Trigonal Sb2Al2P3As from first principles

This crystal was built from In2Al2P3As (P3m1; itself made from AlP by substitution) by replacing In by Sb.

The geometry is from PBEsol (VASP, 450 eV cutoff) under symmetry constraints. Values from the machine-learned potential PET-OMat-S follow a separate relaxation.

Computing times, on virtual CPUs of a shared Intel Xeon server
Method | k-points | One run
PBEsol (VASP) | 11×11×3 | 88 s on 1 CPU
LAK (VASP) | 11×11×3 | 5 min on 1 CPU
HSE06 (VASP) | 6×6×2 | 5.6 min on 8 CPUs
PET-OMat-S | n/a | under 1 s on 1 CPU
One run is the wall time to compute the 8-atom cell from scratch, at fixed geometry with those k-points, plus any analysis of its bands, orbitals and charges, which differs between methods.

A machine-learned potential finds that this structure, once disturbed, distorts and gains at least 60 meV per atom. The formation energy's elemental references include orthorhombic P. The density of states is a broadened average over interpolated bands, and can be 20% or more from the value at the Fermi level itself.

The crystal is trigonal (P3m1). Its primitive cell in POSCAR format:
Sb2Al2P3As
1.0
3.8872 0 0
-1.9436 3.3664 0
0 0 15.268
Al P As Sb
2 3 1 2
Direct
0.6667 0.3333 0.9872
0 0 0.767
0.6667 0.3333 0.1456
0 0 0.4359
0.6667 0.3333 0.7199
0 0 0.932
0 0 0.2354
0.6667 0.3333 0.5271

Method | Formation energy (eV/atom) | Volume per atom (Å³) | Density of states at E_F (states/eV per atom) | Highest phonon at Γ (cm⁻¹)
PBEsol | −0.013 | 24.97 | 0.38 | 431
PET-OMat-S | −0.070 | 26.89 | n/a | 430

It has no band gap in PBEsol, and the states at the Fermi level are mainly P p and Sb p.

At 0 K, PBEsol finds it unstable, with imaginary vibration at the zone centre (down to 43i cm⁻¹).